Computed properties of KRbGd2Se2S2 (Pm)

This crystal was built from CsGdS2 (R-3m) by making a 1 + 1 superlattice of S and Se (11-20) planes, then replacing Cs by Rb, then making a 2 + 2 superlattice of Rb and K (100) planes (on the ordered crystal's own axes).

The geometry is from PBEsol (our DFT code, 420 eV cutoff) under symmetry constraints. Single-point runs followed with the hybrid HSE06 (our DFT code).

Computing times, on virtual CPUs of a shared AMD EPYC server
Method | k-points | One run
PBEsol (our DFT code) | 6×3×2 | 3.3 min on 2 CPUs
r2SCAN (VASP) | 6×3×2 | not given
HSE06 (our DFT code) | 4×2×1 | 2.7 min on 2 CPUs
LC-ωPBE (our DFT code) | 4×2×1 | 5.1 min on 2 CPUs
One run is the wall time to compute the 16-atom cell from scratch, at fixed geometry with those k-points, plus any analysis of its bands, orbitals and charges, which differs between methods.

The formation energy's elemental references include the S8 molecule. PBEsol: Without U the 4f levels lie too near the Fermi level. HSE06: An open 4f shell can settle in one of several states, which need not be the lowest. Bulk KRbGd2Se2S2 (2 + 2 superlattice) was computed with parallel spins. At its relaxed geometry under PBEsol, the lower of two antiparallel starts ends within 15 meV per magnetic atom, so the true order is left open. A review of the runs doubts the band gap from HSE06 (our DFT code) and LC-ωPBE (our DFT code), as the k-points may have missed a band edge, or a crossing of bands.

The crystal is monoclinic (Pm). Its primitive cell in POSCAR format:
KRbGd2Se2S2
1.0
0 -4.1297 0
-7.9485 0 -0.0419
3.701 0 -13.6163
Se S K Rb Gd
4 4 2 2 4
Direct
0 0.9069 0.6218
0 0.4101 0.1143
0 0.5966 0.8796
0 0.0861 0.3844
0.5 0.175 0.8676
0.5 0.6758 0.3639
0.5 0.3215 0.6359
0.5 0.8272 0.1324
0 0.0021 0.9985
0.5 0.7515 0.7511
0 0.4979 0.5011
0.5 0.2495 0.2494
0 0.2497 0.7517
0 0.7502 0.2483
0.5 0.5039 0.9979
0.5 0.9961 0.5021

Property | Method and value
Band gap (eV) | PBEsol gives 1.51, HSE06 gives 2.61
Formation energy (eV/atom) | PBEsol gives −1.826
Spin moment per atom (μB) | PBEsol gives 1.75, HSE06 gives 1.75
Volume per atom (Å³) | PBEsol gives 27.97

In PBEsol the valence edge is mainly Se p and S p; the conduction edge is mainly Gd f. LC-ωPBE typically makes a semiconductor's gap 4.5 eV too wide. The hybrid LC-ωPBE in our DFT code disagrees on the band gap, giving 7.29 eV.

At 0 K, PBEsol finds no imaginary vibration at the zone centre.